Relaxed structures: Na6PBi

One point defect at a time was put into Na6PBi: Na vacancy (11-fold site); Na vacancy (3-fold site). The perfect cell has 24 atoms. Its lattice was held, and the atoms relaxed.

Na6PBi (P-6m2), relaxed in PBEsol:
{"group": "P-6m2", "cell": {"a": 5.189, "c": 9.214}, "sites": [["Bi", "1e", "2/3", "1/3", 0], ["Na", "1a", 0, 0, 0], ["Na", "1b", 0, 0, 0.5], ["Na", "2h", "1/3", "2/3", 0.1838], ["Na", "2i", "2/3", "1/3", 0.3414], ["P", "1d", "1/3", "2/3", 0.5]]}

A neutral Na vacancy (11-fold site) in Na6PBi (P-6m2), 24-atom cell, spin-polarized, relaxed in PBEsol:
{"group": "P31m", "cell": {"a": 8.987, "c": 9.214}, "sites": [["Bi", "1a", 0, 0, 0.0194], ["Bi", "2b", "1/3", "2/3", 0.9929], ["Na", "1a", 0, 0, 0.3963], ["Na", "2b", "1/3", "2/3", 0.34], ["Na", "2b", "1/3", "2/3", 0.6527], ["Na", "3c", 0, 0.3005, 0.7968], ["Na", "3c", 0, 0.3272, 0.1858], ["Na", "3c", 0, 0.6628, 0.0022], ["Na", "3c", 0, 0.6767, 0.5072], ["P", "3c", 0, 0.3515, 0.4927]]}

A neutral Na vacancy (3-fold site) in Na6PBi (P-6m2), 24-atom cell, spin-polarized, relaxed in PBEsol:
{"group": "P-62m", "cell": {"a": 8.987, "c": 9.214}, "sites": [["Bi", "3f", 0, 0.3181, 0], ["Na", "1b", 0, 0, 0.5], ["Na", "2c", "1/3", "2/3", 0], ["Na", "2d", "1/3", "2/3", 0.5], ["Na", "6i", 0, 0.3514, 0.3406], ["Na", "6i", 0, 0.6928, 0.1839], ["P", "3g", 0, 0.6634, 0.5]]}
